Relaxed structures: Tl2O

Sheets with different numbers of (0001) layers were taken from layered Tl2O, stacked as in the bulk. Each sheet stands free in vacuum, and its atoms and in-plane lattice relaxed.

Tl2O (R-3m), relaxed in rev-vdW-DF2 (VASP):
{"group": "R-3m", "cell": {"a": 3.566, "c": 38.12}, "sites": [["O", "6c", 0, 0, 0.4166], ["Tl", "6c", 0, 0, 0.1228], ["Tl", "6c", 0, 0, 0.2898]]}

A sheet of Tl2O (R-3m), 1 layer, relaxed in rev-vdW-DF2 (VASP):
3
Lattice="3.5384 0 0 -1.7692 3.0644 0 0 0 16.0215" pbc="T T F"
Tl 0 2.043 6.484
O 1.769 1.021 8.012
Tl 0 0 9.541

A sheet of Tl2O (R-3m), 2 layers, relaxed in rev-vdW-DF2 (VASP):
6
Lattice="3.5517 0 0 -1.7758 3.0758 0 0 0 22.3895" pbc="T T F"
Tl 0 2.051 6.458
O 1.776 1.025 7.983
Tl 0 0 9.498
Tl 0 2.051 12.892
O 1.776 1.025 14.406
Tl 0 0 15.931

A sheet of Tl2O (R-3m), 4 layers, relaxed in rev-vdW-DF2 (VASP):
12
Lattice="3.5606 0 0 -1.7803 3.0835 0 0 0 35.0957" pbc="T T F"
Tl 0 2.056 6.484
O 1.78 1.028 8.006
Tl 0 0 9.515
Tl 0 2.056 12.869
O 1.78 1.028 14.378
Tl 0 0 15.894
Tl 1.78 1.028 19.202
O 0 0 20.718
Tl 0 2.056 22.227
Tl 1.78 1.028 25.581
O 0 0 27.089
Tl 0 2.056 28.612
